Computed properties of HfZrC (P3m1)

The starting structure is a calculated one from the Alexandria database (agm001414267).

How was it computed?
The geometry is from r2SCAN (our DFT code, 500 eV cutoff) under symmetry constraints. Values from the hybrid HSE06 (our DFT code) follow a separate relaxation.

Computing times, on virtual CPUs of a shared Intel Xeon server
Method | k-points | One run
r2SCAN (our DFT code) | 13×13×7 | 81 s on 1 CPU
r2SCAN+rVV10 (our DFT code) | 13×13×7 | 91 s on 1 CPU
HSE06 (our DFT code) | 11×11×6 | 84 s on 4 CPUs
RPA@r2SCAN (VASP) | n/a | not given
One run is the wall time to compute the 3-atom cell from scratch, at fixed geometry with those k-points, plus any analysis of its bands, orbitals and charges, which differs between methods. The RPA's time for a cell covers about twenty starts of its program, on the primitive cell and several k-meshes, which count as one run.

The formation energy's elemental references include diamond-cubic C. The plasma energy is the unscreened one, from the bands' slopes on the Fermi surface, which was sampled on a fine grid of its own, and not on the k-mesh. It is not the plasmon's energy, which is shifted by transitions between bands. Among metals that have been measured, Drude fits to optical data mostly come within 10% of such values for simple and noble metals. They are up to about 40% lower for transition metals and their compounds, and lower still for strongly correlated ones. The mean over directions is a root mean square, and can be far from the value in any one direction: here the values in the basal plane and along c differ by a factor of up to 1.6. Spin-orbit coupling can matter with Hf: in tests on metals with 5d elements, it lowered the plasma energy by 5% typically and 17% at most. The resistivity is only the part that phonons cause in a perfect, ordered crystal, by the Boltzmann equation with harmonic phonons and no thermal expansion. In tests, half of 74 compounds measured 1.1 to 2 times r2SCAN's value, or 1.2 to 2.1 times PBEsol's, in part from their defects. A quarter measured more, carbides often several times as much, and a few about a third less than was computed. Spin-orbit coupling is left out, and can matter with Hf: in tests with Ta, W, Re, Ir and Pt, leaving it out put the resistivity 4 to 36% low. The mean over directions is the inverse of the mean conductivity, and is near a polycrystal's value. HSE06 tends to make a metal's bands too wide and its moments too large, so a GGA is often nearer to measurement.

Where are the atoms?
Trigonal, P3m1 (No. 156), with a = 3.304 Å, c = 5.380 Å
C 1c (2/3, 1/3, 0.229)
Zr 1b (1/3, 2/3, 0.469)
Hf 1a (0, 0, 0.000)

What does the calculation predict?
Method | Formation energy (eV/atom) | Volume per atom (Å³) | Resistivity from phonons at 300 K (mean over directions), in μΩ cm | Drude plasma energy (mean over directions), in eV
r2SCAN | −0.746 | 16.95 | 25.3 | 3.64
HSE06 | −0.725 | 16.92 | n/a | n/a

It has no band gap in r2SCAN, and the states at the Fermi level are mainly Zr d and Hf d. It has none in HSE06 either. GAM in the program VASP disagrees on the formation energy, giving −0.233 eV/atom.

What is known of its stability?
At 0 K, r2SCAN finds no imaginary vibration in a supercell of 150 atoms. The RPA's numerical error is about 5 meV per atom in a crystal with a clear gap and 15 in one without, or at times three times that, so it doesn't resolve smaller differences. In RPA@r2SCAN (VASP), at the r2SCAN geometry, this crystal's formation energy from the elements is −0.680 eV/atom.